Relaxed structures: Hf2Ge

In Hf2Ge, one Ge atom in 8 was replaced by Fe, Ni or Cd. All runs used one cell of 24 atoms, in which the atoms and the lattice relaxed.

Hf2Ge (I4/mcm), relaxed in r2SCAN+rVV10:
{"group": "I4/mcm", "cell": {"a": 6.584, "c": 5.261}, "sites": [["Ge", "4a", 0, 0, 0.25], ["Hf", "8h", 0.1551, 0.3449, 0]]}

Fe substituting for Ge in Hf2Ge (I4/mcm), 1 in 8, relaxed in r2SCAN:
{"group": "I422", "cell": {"a": 9.267, "c": 10.661}, "sites": [["Fe", "2b", 0, 0, 0.5], ["Ge", "2a", 0, 0, 0], ["Ge", "4c", 0, 0.5, 0], ["Ge", "4d", 0, 0.5, 0.25], ["Ge", "4e", 0, 0, 0.2581], ["Hf", "16k", 0.0914, 0.2453, 0.3771], ["Hf", "16k", 0.0928, 0.2481, 0.8757]]}

Fe substituting for Ge in Hf2Ge (I4/mcm), 1 in 8, relaxed in PBEsol:
{"group": "I422", "cell": {"a": 9.188, "c": 10.598}, "sites": [["Fe", "2b", 0, 0, 0.5], ["Ge", "2a", 0, 0, 0], ["Ge", "4c", 0, 0.5, 0], ["Ge", "4d", 0, 0.5, 0.25], ["Ge", "4e", 0, 0, 0.2577], ["Hf", "16k", 0.0913, 0.2455, 0.3771], ["Hf", "16k", 0.0929, 0.2481, 0.8756]]}

Fe substituting for Ge in Hf2Ge (I4/mcm), 1 in 8, relaxed in r2SCAN+rVV10:
{"group": "I422", "cell": {"a": 9.238, "c": 10.621}, "sites": [["Fe", "2b", 0, 0, 0.5], ["Ge", "2a", 0, 0, 0], ["Ge", "4c", 0, 0.5, 0], ["Ge", "4d", 0, 0.5, 0.25], ["Ge", "4e", 0, 0, 0.258], ["Hf", "16k", 0.0915, 0.2455, 0.3771], ["Hf", "16k", 0.093, 0.2482, 0.8756]]}

Fe substituting for Ge in Hf2Ge (I4/mcm), 1 in 8, relaxed in HSE06:
{"group": "I422", "cell": {"a": 9.315, "c": 10.639}, "sites": [["Fe", "2b", 0, 0, 0.5], ["Ge", "2a", 0, 0, 0], ["Ge", "4c", 0, 0.5, 0], ["Ge", "4d", 0, 0.5, 0.25], ["Ge", "4e", 0, 0, 0.2565], ["Hf", "16k", 0.0913, 0.2455, 0.3767], ["Hf", "16k", 0.0935, 0.2485, 0.876]]}

Ni substituting for Ge in Hf2Ge (I4/mcm), 1 in 8, relaxed in r2SCAN:
{"group": "I422", "cell": {"a": 9.31, "c": 10.563}, "sites": [["Ge", "2a", 0, 0, 0], ["Ge", "4c", 0, 0.5, 0], ["Ge", "4d", 0, 0.5, 0.25], ["Ge", "4e", 0, 0, 0.2602], ["Hf", "16k", 0.0937, 0.2481, 0.8751], ["Hf", "16k", 0.0941, 0.2481, 0.3769], ["Ni", "2b", 0, 0, 0.5]]}

Ni substituting for Ge in Hf2Ge (I4/mcm), 1 in 8, relaxed in PBEsol:
{"group": "I422", "cell": {"a": 9.233, "c": 10.499}, "sites": [["Ge", "2a", 0, 0, 0], ["Ge", "4c", 0, 0.5, 0], ["Ge", "4d", 0, 0.5, 0.25], ["Ge", "4e", 0, 0, 0.2595], ["Hf", "16k", 0.0938, 0.248, 0.377], ["Hf", "16k", 0.0938, 0.2482, 0.8752], ["Ni", "2b", 0, 0, 0.5]]}

Ni substituting for Ge in Hf2Ge (I4/mcm), 1 in 8, relaxed in r2SCAN+rVV10:
{"group": "I422", "cell": {"a": 9.278, "c": 10.531}, "sites": [["Ge", "2a", 0, 0, 0], ["Ge", "4c", 0, 0.5, 0], ["Ge", "4d", 0, 0.5, 0.25], ["Ge", "4e", 0, 0, 0.2599], ["Hf", "16k", 0.0938, 0.2481, 0.8751], ["Hf", "16k", 0.094, 0.248, 0.3769], ["Ni", "2b", 0, 0, 0.5]]}

Ni substituting for Ge in Hf2Ge (I4/mcm), 1 in 8, relaxed in HSE06:
{"group": "I422", "cell": {"a": 9.351, "c": 10.561}, "sites": [["Ge", "2a", 0, 0, 0], ["Ge", "4c", 0, 0.5, 0], ["Ge", "4d", 0, 0.5, 0.25], ["Ge", "4e", 0, 0, 0.261], ["Hf", "16k", 0.0941, 0.2479, 0.8748], ["Hf", "16k", 0.0946, 0.2487, 0.376], ["Ni", "2b", 0, 0, 0.5]]}

Cd substituting for Ge in Hf2Ge (I4/mcm), 1 in 8, relaxed in r2SCAN:
{"group": "I422", "cell": {"a": 9.399, "c": 10.61}, "sites": [["Cd", "2b", 0, 0, 0.5], ["Ge", "2a", 0, 0, 0], ["Ge", "4c", 0, 0.5, 0], ["Ge", "4d", 0, 0.5, 0.25], ["Ge", "4e", 0, 0, 0.25], ["Hf", "16k", 0.094, 0.2496, 0.8747], ["Hf", "16k", 0.0976, 0.2541, 0.3713]]}

Cd substituting for Ge in Hf2Ge (I4/mcm), 1 in 8, relaxed in PBEsol:
{"group": "I422", "cell": {"a": 9.319, "c": 10.552}, "sites": [["Cd", "2b", 0, 0, 0.5], ["Ge", "2a", 0, 0, 0], ["Ge", "4c", 0, 0.5, 0], ["Ge", "4d", 0, 0.5, 0.25], ["Ge", "4e", 0, 0, 0.2502], ["Hf", "16k", 0.0938, 0.2496, 0.8748], ["Hf", "16k", 0.0973, 0.254, 0.3713]]}

Cd substituting for Ge in Hf2Ge (I4/mcm), 1 in 8, relaxed in r2SCAN+rVV10:
{"group": "I422", "cell": {"a": 9.366, "c": 10.578}, "sites": [["Cd", "2b", 0, 0, 0.5], ["Ge", "2a", 0, 0, 0], ["Ge", "4c", 0, 0.5, 0], ["Ge", "4d", 0, 0.5, 0.25], ["Ge", "4e", 0, 0, 0.2501], ["Hf", "16k", 0.094, 0.2497, 0.8748], ["Hf", "16k", 0.0975, 0.254, 0.3714]]}

Cd substituting for Ge in Hf2Ge (I4/mcm), 1 in 8, relaxed in HSE06:
{"group": "I422", "cell": {"a": 9.444, "c": 10.6}, "sites": [["Cd", "2b", 0, 0, 0.5], ["Ge", "2a", 0, 0, 0], ["Ge", "4c", 0, 0.5, 0], ["Ge", "4d", 0, 0.5, 0.25], ["Ge", "4e", 0, 0, 0.2499], ["Hf", "16k", 0.0942, 0.2497, 0.8741], ["Hf", "16k", 0.098, 0.2541, 0.371]]}
